Relaxed structures: NiO2

The crystal structure of NiO2 was changed from R-3m to Fd-3m or P-3m1. The composition was held, and the atoms and the lattice relaxed within each structure's symmetry.

NiO2 (Fd-3m), relaxed in PBE+D3(BJ):
{"group": "Fd-3m", "origin": 2, "cell": {"a": 7.918}, "sites": [["Ni", "16d", 0, 0, 0.5], ["O", "32e", 0.0136, 0.0136, 0.7364]]}
